Relaxed structures: Na2TaNbO6

In Na2TaNbO6, one O atom in 18 (site 1 of 2) was replaced by N, F or P. All runs used one cell of 30 atoms, in which the atoms and the lattice relaxed.

N substituting for O (site 1 of 2) in Na2TaNbO6 (R3), 1 in 18, spin-polarized, relaxed in PBE:
30
Lattice="-2.7805 4.8243 0.012 2.7695 4.818 0.0193 -0.0181 -0.0452 -13.8707" pbc="T T T"
Ta -2.784 4.764 -13.813
O -0.337 1.575 -12.85
O 1.536 3.679 -12.783
O -1.218 4.263 -12.831
Na -0.011 6.369 -12.565
Nb -0.014 3.145 -11.512
O 1.155 7.429 -10.551
O 0.275 4.741 -10.487
O -1.593 6.867 -10.496
Na -0.028 9.574 -10.243
Ta -0.012 6.384 -9.206
O -1.239 5.281 -8.175
O 1.569 5.866 -8.246
O -0.343 7.978 -8.221
Na 0.002 3.2 -8.002
Nb -2.781 4.799 -6.903
O 1.144 4.232 -5.96
N 0.193 1.615 -5.857
O -1.612 3.773 -5.796
Na 0.034 6.423 -5.587
Ta 0.03 3.235 -4.544
O -0.3 4.942 -3.611
O -1.191 7.581 -3.553
O -1.184 2.189 -3.473
Na -2.74 4.835 -3.295
Nb 0.003 6.411 -2.229
O -1.591 5.891 -1.283
O 1.196 5.322 -1.219
O 0.289 8.04 -1.214
Na -0.005 3.184 -0.986
